Crystal record: Ir4Sb4SeS3 (R3)

This crystal was modelled from IrSbSe (P213) by replacing 75% of the Se by S in an ordered pattern.

We optimised the atoms and lattice with plane-wave HSE06 in VASP, keeping the symmetry. For comparison we relaxed it with r2SCAN (VASP) and the machine-learned potential PET-OMAD-S.

Computing times, on virtual CPUs of a shared Intel Xeon server
Method | k-points | One run
HSE06 (VASP) | 3×3×3 | not given
r2SCAN (VASP) | 4×4×4 | not given
revTPSS (VASP) | 4×4×4 | not given
TASK (GPAW) | 4×4×4 | 2.9 min on 4 CPUs
revM11 (VASP) | 2×2×2 | not given
PET-OMAD-S | n/a | under 1 s on 1 CPU
One run is the wall time to compute the 12-atom cell from scratch, at fixed geometry with those k-points, plus any analysis of its bands, orbitals and charges, which differs between methods. Semilocal runs correct the energies, forces and stresses of HSE06 (VASP) for a coarse k-mesh, and a single run's time leaves them out.

Spin-orbit coupling is left out of the properties listed below, though the crystal holds Ir and Sb. The formation energy's elemental references include the S8 molecule. The HSE06 k-mesh is coarse, which can put its gap about 0.05 eV off.

The crystal is trigonal (R3). Its primitive cell in fractional coordinates:
a, b, c = 6.076, 6.076, 6.076 Å; α, β, γ = 89.63°, 90.37°, 89.63°
S 0.8664 0.8658 0.8663
S 0.6342 0.1337 0.3664
S 0.3663 0.6336 0.1342
Se 0.131 0.369 0.631
Sb 0.6273 0.6296 0.629
Sb 0.8704 0.371 0.1273
Sb 0.129 0.8727 0.3704
Sb 0.3768 0.1232 0.8768
Ir 0.264 0.2609 0.2572
Ir 0.2391 0.7428 0.764
Ir 0.7572 0.236 0.7391
Ir 0.7382 0.7618 0.2382

Property | HSE06 | r2SCAN | PET-OMAD-S
Band gap (eV) | 2.12 | 1.62 | n/a
Formation energy (eV/atom) | −0.673 | −0.585 | −0.514
Volume per atom (Å³) | 18.69 | 19.06 | 18.61
Bulk modulus (GPa) | n/a | n/a | 144
Harmonic-mean hole mass (m_e) | n/a | 0.48 | n/a

In HSE06 the gap is indirect. revM11 typically makes a semiconductor's gap 4.3 eV too wide. The hybrid revM11 in the program VASP disagrees on the band gap, giving 6.97 eV.

At 0 K, PET-OMAD-S finds no imaginary vibration at the zone centre. Its HSE06 energy of mixing from IrSbSe and IrSbS in the P213 structure is +9 meV/atom.